Computed properties of Cr4MoW3N8 (P-3m1)

This crystal was modelled from CrMoN2 (P-3m1; itself made from MoN by substitution) by replacing 75% of the Mo by W in an ordered pattern.

We optimised the atoms and lattice with plane-wave PBEsol in Quantum ESPRESSO, keeping the symmetry. For comparison we relaxed it with the machine-learned potential PET-OMat-S and r2SCAN (our DFT code).

Computing times, on virtual CPUs of a shared Intel Xeon (Granite Rapids) server
Method | k-points | One run
PBEsol (Quantum ESPRESSO) | 6×7×7 | 2.5 min on 8 CPUs
r2SCAN (our DFT code) | 6×7×7 | not given
PET-OMat-S | n/a | under 1 s on 1 CPU
One run is the wall time to compute the 16-atom cell from scratch, at fixed geometry with those k-points, plus any analysis of its bands, orbitals and charges, which differs between methods.

A machine-learned potential finds that this structure, once disturbed, distorts and gains at least 9 meV per atom. The properties listed below are for a state without spin. A further run found that under PBEsol a magnetic state lies lower, so the missing moment comes from the set-up and isn't that functional's prediction. The density of states is a broadened average over interpolated bands, and can be 20% or more from the value at the Fermi level itself.

The crystal is trigonal (P-3m1). Its primitive cell in fractional coordinates:
a, b, c = 5.381, 5.542, 5.542 Å; α, β, γ = 120°, 90°, 90°
N 0.7317 0.6673 0.8345
N 0.7317 0.6673 0.3327
N 0.7325 0.1667 0.8333
N 0.7317 0.1655 0.3327
N 0.2675 0.8333 0.1667
N 0.2683 0.8345 0.6673
N 0.2683 0.3327 0.1655
N 0.2683 0.3327 0.6673
Cr 0.5 0 0
Cr 0.5 0 0.5
Cr 0.5 0.5 0
Cr 0.5 0.5 0.5
W 0 0 0
W 0 0 0.5
W 0 0.5 0
Mo 0 0.5 0.5

At 0 K, PET-OMat-S finds it unstable, with imaginary vibration at the zone centre (down to 155i cm⁻¹).

Property | Method and value
Formation energy (eV/atom) | PBEsol gives −0.580, PET-OMat-S gives −0.438, r2SCAN gives −0.397
Volume per atom (Å³) | PBEsol gives 8.94, PET-OMat-S gives 9.33, r2SCAN gives 9.08
Bulk modulus (GPa) | PET-OMat-S gives 280
Density of states within 0.4 eV of E_F (states/eV per atom) | PBEsol gives 0.64, r2SCAN gives 0.63

It has no band gap in PBEsol, and the states at the Fermi level are mainly Cr d. Local-orbital PBEsol in the program SIESTA disagrees on the formation energy, giving −0.781 eV/atom.